Relaxed structures: MoSe2

One point defect at a time was put into a sheet of strained MoSe2: Mo-on-Se antisite; Mo vacancy. The perfect cell has 36 atoms. Its lattice was held, and the atoms relaxed.

A sheet of MoSe2, under -1% of biaxial strain in its plane, relaxed in PBE (Quantum ESPRESSO):
36
Lattice="0 11.3766 0 -9.8524 -5.6883 0 0 0 16.3449" pbc="T T F"
Se -6.568 -3.792 6.491
Se -8.21 -0.948 6.491
Se -4.926 -0.948 6.491
Se -1.642 -0.948 6.491
Se -6.568 1.896 6.491
Se -3.284 1.896 6.491
Se 0 1.896 6.491
Se -8.21 4.74 6.491
Se -4.926 4.74 6.491
Se -1.642 4.74 6.491
Se -3.284 7.584 6.491
Se 0 7.584 6.491
Mo -8.21 -4.74 8.172
Mo -6.568 -1.896 8.172
Mo -3.284 -1.896 8.172
Mo -8.21 0.948 8.172
Mo -4.926 0.948 8.172
Mo -1.642 0.948 8.172
Mo -6.568 3.792 8.172
Mo -3.284 3.792 8.172
Mo 0 3.792 8.172
Mo -4.926 6.636 8.172
Mo -1.642 6.636 8.172
Mo 0 9.48 8.172
Se -6.568 -3.792 9.853
Se -8.21 -0.948 9.853
Se -4.926 -0.948 9.853
Se -1.642 -0.948 9.853
Se -6.568 1.896 9.853
Se -3.284 1.896 9.853
Se 0 1.896 9.853
Se -8.21 4.74 9.853
Se -4.926 4.74 9.853
Se -1.642 4.74 9.853
Se -3.284 7.584 9.853
Se 0 7.584 9.853

A neutral Mo-on-Se antisite in a sheet of MoSe2, under -1% of biaxial strain in its plane, 36-atom cell, spin-polarized, relaxed in PBE (Quantum ESPRESSO):
36
Lattice="0 11.3766 0 -9.8524 -5.6883 0 0 0 16.3449" pbc="T T F"
Mo 0 1.896 6.373
Se -6.681 -3.775 6.497
Se -8.252 -1.054 6.497
Se -4.918 -0.943 6.47
Se -1.571 -0.859 6.497
Se -6.568 1.896 6.463
Se -3.171 1.913 6.497
Se -1.601 4.634 6.497
Se -4.934 4.745 6.47
Se -8.282 4.829 6.497
Se -3.284 7.584 6.463
Se 0 7.575 6.47
Mo -3.266 -1.88 8.142
Mo -8.215 0.924 8.142
Mo -4.903 0.956 8.142
Mo -6.587 3.809 8.142
Mo -4.95 6.644 8.142
Mo -1.637 6.612 8.142
Mo -6.556 -1.889 8.172
Mo -3.296 3.799 8.172
Mo 0 9.466 8.172
Mo -8.274 -4.703 8.265
Mo -1.578 0.985 8.265
Mo 0 3.718 8.265
Se -4.896 -0.931 9.827
Se -6.568 1.896 9.803
Se -4.956 4.758 9.827
Se 0 7.549 9.827
Se -3.284 7.584 9.803
Se -6.543 -3.771 9.872
Se -8.179 -0.936 9.872
Se -3.31 1.917 9.872
Se -8.216 4.707 9.872
Se -1.673 4.752 9.872
Se -1.637 10.396 9.872
Se 0 1.896 10.018

A neutral Mo vacancy in a sheet of MoSe2, under -1% of biaxial strain in its plane, 36-atom cell, spin-polarized, relaxed in PBE (Quantum ESPRESSO):
35
Lattice="0 11.3766 0 -9.8524 -5.6883 0 0 0 16.3449" pbc="T T F"
Se -9.828 -3.806 6.518
Se -6.593 -3.806 6.518
Se -8.21 -0.971 6.49
Se -4.918 -0.948 6.489
Se -1.622 -0.937 6.49
Se -9.848 1.889 6.489
Se -6.573 1.889 6.489
Se -3.288 1.904 6.489
Se -1.651 4.74 6.489
Se -8.21 4.769 6.518
Se -4.946 4.752 6.49
Se -3.28 7.592 6.489
Mo -6.557 -1.904 8.172
Mo -3.272 -1.889 8.172
Mo -8.21 0.934 8.172
Mo -4.926 0.948 8.172
Mo -1.641 0.962 8.172
Mo -9.84 3.787 8.172
Mo -6.581 3.787 8.172
Mo -3.296 3.799 8.172
Mo -0.011 3.784 8.172
Mo -4.928 6.65 8.172
Mo -1.642 6.636 8.172
Se -9.828 -3.806 9.826
Se -6.593 -3.806 9.826
Se -8.21 4.769 9.826
Se -8.21 -0.971 9.854
Se -4.918 -0.948 9.856
Se -1.622 -0.937 9.854
Se -9.848 1.889 9.856
Se -6.573 1.889 9.856
Se -3.288 1.904 9.856
Se -1.651 4.74 9.856
Se -4.946 4.752 9.854
Se -3.28 7.592 9.856
